Relaxed structures: Pt5Pd

In Pt5Pd, one Pd atom in 4 was replaced by Li, Fe or Cd. All runs used one cell of 24 atoms, in which the atoms and the lattice relaxed.

Pt5Pd (P4/mmm), relaxed in HSE06:
{"group": "P4/mmm", "cell": {"a": 2.75, "c": 11.962}, "sites": [["Pd", "1a", 0, 0, 0], ["Pt", "1d", 0.5, 0.5, 0.5], ["Pt", "2g", 0, 0, 0.3325], ["Pt", "2h", 0.5, 0.5, 0.1653]]}

Li substituting for Pd in Pt5Pd (P4/mmm), 1 in 4, relaxed in r2SCAN:
{"group": "I4/mmm", "cell": {"a": 5.529, "c": 23.73}, "sites": [["Li", "2a", 0, 0, 0], ["Pd", "2b", 0, 0, 0.5], ["Pd", "4c", 0, 0.5, 0], ["Pt", "4e", 0, 0, 0.1658], ["Pt", "4e", 0, 0, 0.3317], ["Pt", "8f", 0.25, 0.25, 0.25], ["Pt", "8g", 0, 0.5, 0.165], ["Pt", "16m", 0.2488, 0.2488, 0.0819]]}

Li substituting for Pd in Pt5Pd (P4/mmm), 1 in 4, relaxed in PBEsol:
{"group": "I4/mmm", "cell": {"a": 5.506, "c": 23.487}, "sites": [["Li", "2a", 0, 0, 0], ["Pd", "2b", 0, 0, 0.5], ["Pd", "4c", 0, 0.5, 0], ["Pt", "4e", 0, 0, 0.1656], ["Pt", "4e", 0, 0, 0.3322], ["Pt", "8f", 0.25, 0.25, 0.25], ["Pt", "8g", 0, 0.5, 0.1651], ["Pt", "16m", 0.2489, 0.2489, 0.0818]]}

Li substituting for Pd in Pt5Pd (P4/mmm), 1 in 4, relaxed in HSE06:
{"group": "I4/mmm", "cell": {"a": 5.471, "c": 24.019}, "sites": [["Li", "2a", 0, 0, 0], ["Pd", "2b", 0, 0, 0.5], ["Pd", "4c", 0, 0.5, 0], ["Pt", "4e", 0, 0, 0.1659], ["Pt", "4e", 0, 0, 0.3312], ["Pt", "8f", 0.25, 0.25, 0.25], ["Pt", "8g", 0, 0.5, 0.1641], ["Pt", "16m", 0.249, 0.249, 0.0815]]}

Fe substituting for Pd in Pt5Pd (P4/mmm), 1 in 4, spin-polarized, relaxed in r2SCAN:
{"group": "I4/mmm", "cell": {"a": 5.548, "c": 23.62}, "sites": [["Fe", "2a", 0, 0, 0], ["Pd", "2b", 0, 0, 0.5], ["Pd", "4c", 0, 0.5, 0], ["Pt", "4e", 0, 0, 0.1665], ["Pt", "4e", 0, 0, 0.3335], ["Pt", "8f", 0.25, 0.25, 0.25], ["Pt", "8g", 0, 0.5, 0.1653], ["Pt", "16m", 0.2474, 0.2474, 0.0813]]}

Fe substituting for Pd in Pt5Pd (P4/mmm), 1 in 4, spin-polarized, relaxed in PBEsol:
{"group": "I4/mmm", "cell": {"a": 5.526, "c": 23.351}, "sites": [["Fe", "2a", 0, 0, 0], ["Pd", "2b", 0, 0, 0.5], ["Pd", "4c", 0, 0.5, 0], ["Pt", "4e", 0, 0, 0.1663], ["Pt", "4e", 0, 0, 0.3339], ["Pt", "8f", 0.25, 0.25, 0.25], ["Pt", "8g", 0, 0.5, 0.1654], ["Pt", "16m", 0.2474, 0.2474, 0.0813]]}

Fe substituting for Pd in Pt5Pd (P4/mmm), 1 in 4, spin-polarized, relaxed in HSE06 (doubtful):
{"group": "I4/mmm", "cell": {"a": 5.572, "c": 23.373}, "sites": [["Fe", "2a", 0, 0, 0], ["Pd", "2b", 0, 0, 0.5], ["Pd", "4c", 0, 0.5, 0], ["Pt", "4e", 0, 0, 0.1664], ["Pt", "4e", 0, 0, 0.3325], ["Pt", "8f", 0.25, 0.25, 0.25], ["Pt", "8g", 0, 0.5, 0.1652], ["Pt", "16m", 0.2475, 0.2475, 0.0814]]}

Cd substituting for Pd in Pt5Pd (P4/mmm), 1 in 4, relaxed in r2SCAN:
{"group": "I4/mmm", "cell": {"a": 5.561, "c": 23.859}, "sites": [["Cd", "2a", 0, 0, 0], ["Pd", "2b", 0, 0, 0.5], ["Pd", "4c", 0, 0.5, 0], ["Pt", "4e", 0, 0, 0.1668], ["Pt", "4e", 0, 0, 0.3311], ["Pt", "8f", 0.25, 0.25, 0.25], ["Pt", "8g", 0, 0.5, 0.1669], ["Pt", "16m", 0.2479, 0.2479, 0.4156]]}
